Relaxed structures: V4Si3Ge

In V4Si3Ge, every V atom was replaced by Os or Pt. Each began in the structure of V4Si3Ge, and the atoms and the lattice relaxed within its symmetry.

V4Si3Ge (R3), relaxed in LDA (VASP):
{"group": "R3", "cell": {"a": 6.619, "c": 8.183}, "sites": [["Ge", "3a", 0, 0, 0.3478], ["Si", "9b", 0.105, 0.7045, 0.5514], ["V", "3a", 0, 0, 0.6404], ["V", "9b", 0.0173, 0.258, 0.1193]]}

V4Si3Ge (R3), relaxed in MS-PBEl (VASP):
{"group": "R3", "cell": {"a": 6.695, "c": 8.301}, "sites": [["Ge", "3a", 0, 0, 0.3485], ["Si", "9b", 0.1046, 0.7048, 0.5513], ["V", "3a", 0, 0, 0.6402], ["V", "9b", 0.0155, 0.2562, 0.1191]]}

Os4Si3Ge (R3), relaxed in r2SCAN (our DFT code):
{"group": "R3", "cell": {"a": 6.75, "c": 8.388}, "sites": [["Ge", "3a", 0, 0, 0.337], ["Os", "3a", 0, 0, 0.6248], ["Os", "9b", 0.0849, 0.4126, 0.7907], ["Si", "9b", 0.1127, 0.7209, 0.5554]]}

Os4Si3Ge (R3), relaxed in MS-PBEl (VASP):
{"group": "R3", "cell": {"a": 6.729, "c": 8.344}, "sites": [["Ge", "3a", 0, 0, 0.3382], ["Os", "3a", 0, 0, 0.6289], ["Os", "9b", 0.0002, 0.251, 0.1229], ["Si", "9b", 0.1114, 0.7182, 0.5548]]}

Pt4Si3Ge (R3m), unstable to distortion according to a learned potential, relaxed in r2SCAN (our DFT code):
{"group": "R3m", "cell": {"a": 6.99, "c": 8.625}, "sites": [["Ge", "3a", 0, 0, 0.2945], ["Pt", "3a", 0, 0, 0.7841], ["Pt", "9b", 0.0479, 0.524, 0.738], ["Si", "9b", 0.0595, 0.5298, 0.2358]]}

Pt4Si3Ge (R3m), unstable to distortion according to a learned potential, relaxed in LDA (VASP):
{"group": "R3m", "cell": {"a": 6.935, "c": 8.56}, "sites": [["Ge", "3a", 0, 0, 0.2946], ["Pt", "3a", 0, 0, 0.7855], ["Pt", "9b", 0.0505, 0.5252, 0.7375], ["Si", "9b", 0.0581, 0.529, 0.2358]]}

Pt4Si3Ge (R3m), unstable to distortion according to a learned potential, relaxed in MS-PBEl (VASP):
{"group": "R3m", "cell": {"a": 6.96, "c": 8.579}, "sites": [["Ge", "3a", 0, 0, 0.2949], ["Pt", "3a", 0, 0, 0.7859], ["Pt", "9b", 0.0509, 0.5255, 0.7373], ["Si", "9b", 0.0584, 0.5292, 0.2358]]}

Pt4Si3Ge (R3m), unstable to distortion according to a learned potential, relaxed in HSE06 (our DFT code):
{"group": "R3m", "cell": {"a": 6.969, "c": 8.588}, "sites": [["Ge", "3a", 0, 0, 0.2969], ["Pt", "3a", 0, 0, 0.7847], ["Pt", "9b", 0.0496, 0.5248, 0.7379], ["Si", "9b", 0.0623, 0.5311, 0.2349]]}

Os4Si3Ge (R3), held on the lattice of V4Si3Ge, relaxed in r2SCAN (our DFT code):
{"group": "R3", "cell": {"a": 6.684, "c": 8.285}, "sites": [["Ge", "3a", 0, 0, 0.3385], ["Os", "3a", 0, 0, 0.6287], ["Os", "9b", 0.0826, 0.4153, 0.7896], ["Si", "9b", 0.1117, 0.7187, 0.5547]]}

Os4Si3Ge (R3), held on the lattice of V4Si3Ge, relaxed in PBEsol (our DFT code):
{"group": "R3", "cell": {"a": 6.659, "c": 8.238}, "sites": [["Ge", "3a", 0, 0, 0.3395], ["Os", "3a", 0, 0, 0.6316], ["Os", "9b", 0.0029, 0.2523, 0.1221], ["Si", "9b", 0.1107, 0.717, 0.5543]]}

Os4Si3Ge (R3), held on the lattice of V4Si3Ge, relaxed in MS-PBEl (VASP):
{"group": "R3", "cell": {"a": 6.695, "c": 8.301}, "sites": [["Ge", "3a", 0, 0, 0.3385], ["Os", "3a", 0, 0, 0.6306], ["Os", "9b", 0.0026, 0.2522, 0.1223], ["Si", "9b", 0.1109, 0.7172, 0.5546]]}

Os4Si3Ge (R3), held on the lattice of V4Si3Ge, relaxed in HSE06 (our DFT code):
{"group": "R3", "cell": {"a": 6.643, "c": 8.263}, "sites": [["Ge", "3a", 0, 0, 0.3388], ["Os", "3a", 0, 0, 0.6287], ["Os", "9b", 0.0822, 0.4154, 0.7894], ["Si", "9b", 0.1112, 0.7181, 0.5548]]}
